Relaxed structures: Na2O

The crystal structure of Na2O was changed from P63/mmc to Fm-3m or Pnma. The composition was held, and the atoms and the lattice relaxed within each structure's symmetry.

Na2O (Pnma), relaxed in PBE:
{"group": "Pnma", "cell": {"a": 6.127, "b": 3.755, "c": 7.147}, "sites": [["Na", "4c", 0.009, 0.25, 0.8411], ["Na", "4c", 0.142, 0.25, 0.4185], ["O", "4c", 0.2482, 0.75, 0.601]]}
